Relaxed structures: CaSn2CdO4

Hydrostatic pressure was applied to CaSn2CdO4. The atoms and the lattice relaxed at each pressure.

CaSn2CdO4 (Pm), at 1.5 GPa, relaxed in LDA (VASP):
{"group": "Pm", "cell": {"a": 4.996, "b": 3.617, "c": 7.681, "beta": 102.91}, "sites": [["Ca", "1b", 0.1343, 0.5, 0.9615], ["Cd", "1a", 0.0952, 0, 0.3054], ["O", "1a", 0.5138, 0, 0.5099], ["O", "1a", 0.9136, 0, 0.0115], ["O", "1b", 0.3322, 0.5, 0.2455], ["O", "1b", 0.7546, 0.5, 0.729], ["Sn", "1a", 0.5713, 0, 0.7993], ["Sn", "1b", 0.685, 0.5, 0.4379]]}

CaSn2CdO4 (Pm), at 3 GPa, relaxed in LDA (VASP):
{"group": "Pm", "cell": {"a": 4.942, "b": 3.573, "c": 7.665, "beta": 102.4}, "sites": [["Ca", "1b", 0.1351, 0.5, 0.9621], ["Cd", "1a", 0.0933, 0, 0.3058], ["O", "1a", 0.5099, 0, 0.5102], ["O", "1a", 0.9083, 0, 0.0137], ["O", "1b", 0.3378, 0.5, 0.2429], ["O", "1b", 0.759, 0.5, 0.7285], ["Sn", "1a", 0.569, 0, 0.7996], ["Sn", "1b", 0.6875, 0.5, 0.4373]]}
